Relaxed structures: LaAlGe

In LaAlGe, one Al atom in 12 was replaced by Si or In. All runs used one cell of 36 atoms, in which the atoms and the lattice relaxed.

LaAlGe (P63/mmc), relaxed in r2SCAN:
{"group": "P6_3/mmc", "cell": {"a": 4.279, "c": 17.94}, "sites": [["Al", "4f", "1/3", "2/3", 0.6297], ["Ge", "4f", "1/3", "2/3", 0.1207], ["La", "2a", 0, 0, 0], ["La", "2b", 0, 0, 0.25]]}

LaAlGe (P63/mmc), relaxed in r2SCAN+SOC:
{"group": "P6_3/mmc", "cell": {"a": 4.28, "c": 17.929}, "sites": [["Al", "4f", "1/3", "2/3", 0.1296], ["Ge", "4f", "1/3", "2/3", 0.6208], ["La", "2a", 0, 0, 0], ["La", "2b", 0, 0, 0.25]]}

Si substituting for Al in LaAlGe (P63/mmc), 1 in 12, relaxed in r2SCAN:
{"group": "P31m", "cell": {"a": 7.419, "c": 17.835}, "sites": [["Al", "1a", 0, 0, 0.371], ["Al", "2b", "1/3", "2/3", 0.1274], ["Al", "2b", "1/3", "2/3", 0.3653], ["Al", "3c", 0, 0.333, 0.8743], ["Al", "3c", 0, 0.3331, 0.6315], ["Ge", "1a", 0, 0, 0.6193], ["Ge", "1a", 0, 0, 0.876], ["Ge", "2b", "1/3", "2/3", 0.6193], ["Ge", "2b", "1/3", "2/3", 0.8794], ["Ge", "3c", 0, 0.3338, 0.1236], ["Ge", "3c", 0, 0.3338, 0.3796], ["La", "3c", 0, 0.6663, 0.4995], ["La", "3c", 0, 0.6663, 0.751], ["La", "3c", 0, 0.6704, 0.0029], ["La", "3c", 0, 0.6748, 0.2467], ["Si", "1a", 0, 0, 0.124]]}

Si substituting for Al in LaAlGe (P63/mmc), 1 in 12, relaxed in PBEsol:
{"group": "P31m", "cell": {"a": 7.403, "c": 17.27}, "sites": [["Al", "1a", 0, 0, 0.3726], ["Al", "2b", "1/3", "2/3", 0.1282], ["Al", "2b", "1/3", "2/3", 0.3657], ["Al", "3c", 0, 0.333, 0.6311], ["Al", "3c", 0, 0.3331, 0.8729], ["Ge", "1a", 0, 0, 0.6199], ["Ge", "1a", 0, 0, 0.8769], ["Ge", "2b", "1/3", "2/3", 0.6201], ["Ge", "2b", "1/3", "2/3", 0.8804], ["Ge", "3c", 0, 0.333, 0.1231], ["Ge", "3c", 0, 0.3336, 0.3787], ["La", "3c", 0, 0.6657, 0.4994], ["La", "3c", 0, 0.6661, 0.751], ["La", "3c", 0, 0.6708, 0.0026], ["La", "3c", 0, 0.6748, 0.247], ["Si", "1a", 0, 0, 0.1247]]}

In substituting for Al in LaAlGe (P63/mmc), 1 in 12, relaxed in r2SCAN:
{"group": "P31m", "cell": {"a": 7.439, "c": 18.007}, "sites": [["Al", "1a", 0, 0, 0.3798], ["Al", "2b", "1/3", "2/3", 0.1369], ["Al", "2b", "1/3", "2/3", 0.38], ["Al", "3c", 0, 0.3334, 0.6233], ["Al", "3c", 0, 0.3334, 0.8653], ["Ge", "1a", 0, 0, 0.6269], ["Ge", "1a", 0, 0, 0.8812], ["Ge", "2b", "1/3", "2/3", 0.6274], ["Ge", "2b", "1/3", "2/3", 0.881], ["Ge", "3c", 0, 0.3325, 0.3736], ["Ge", "3c", 0, 0.3474, 0.1113], ["In", "1a", 0, 0, 0.1394], ["La", "3c", 0, 0.6599, 0.2532], ["La", "3c", 0, 0.6664, 0.501], ["La", "3c", 0, 0.6666, 0.7491], ["La", "3c", 0, 0.6674, 0.9972]]}

In substituting for Al in LaAlGe (P63/mmc), 1 in 12, relaxed in PBEsol:
{"group": "P31m", "cell": {"a": 7.428, "c": 17.401}, "sites": [["Al", "1a", 0, 0, 0.3765], ["Al", "2b", "1/3", "2/3", 0.1366], ["Al", "2b", "1/3", "2/3", 0.3773], ["Al", "3c", 0, 0.3333, 0.8659], ["Al", "3c", 0, 0.3334, 0.6261], ["Ge", "1a", 0, 0, 0.6242], ["Ge", "1a", 0, 0, 0.8802], ["Ge", "2b", "1/3", "2/3", 0.6246], ["Ge", "2b", "1/3", "2/3", 0.8799], ["Ge", "3c", 0, 0.3326, 0.3764], ["Ge", "3c", 0, 0.3465, 0.1128], ["In", "1a", 0, 0, 0.1377], ["La", "3c", 0, 0.6608, 0.2531], ["La", "3c", 0, 0.6666, 0.7489], ["La", "3c", 0, 0.6666, 0.501], ["La", "3c", 0, 0.667, 0.9975]]}

In substituting for Al in LaAlGe (P63/mmc), 1 in 12, relaxed in r2SCAN+SOC:
{"group": "P31m", "cell": {"a": 7.439, "c": 18.003}, "sites": [["Al", "1a", 0, 0, 0.3801], ["Al", "2b", "1/3", "2/3", 0.1369], ["Al", "2b", "1/3", "2/3", 0.3802], ["Al", "3c", 0, 0.3334, 0.623], ["Al", "3c", 0, 0.3334, 0.8653], ["Ge", "1a", 0, 0, 0.6273], ["Ge", "1a", 0, 0, 0.8813], ["Ge", "2b", "1/3", "2/3", 0.6278], ["Ge", "2b", "1/3", "2/3", 0.881], ["Ge", "3c", 0, 0.3325, 0.3732], ["Ge", "3c", 0, 0.3473, 0.1114], ["In", "1a", 0, 0, 0.1392], ["La", "3c", 0, 0.66, 0.2532], ["La", "3c", 0, 0.6664, 0.5009], ["La", "3c", 0, 0.6666, 0.7491], ["La", "3c", 0, 0.6674, 0.9973]]}
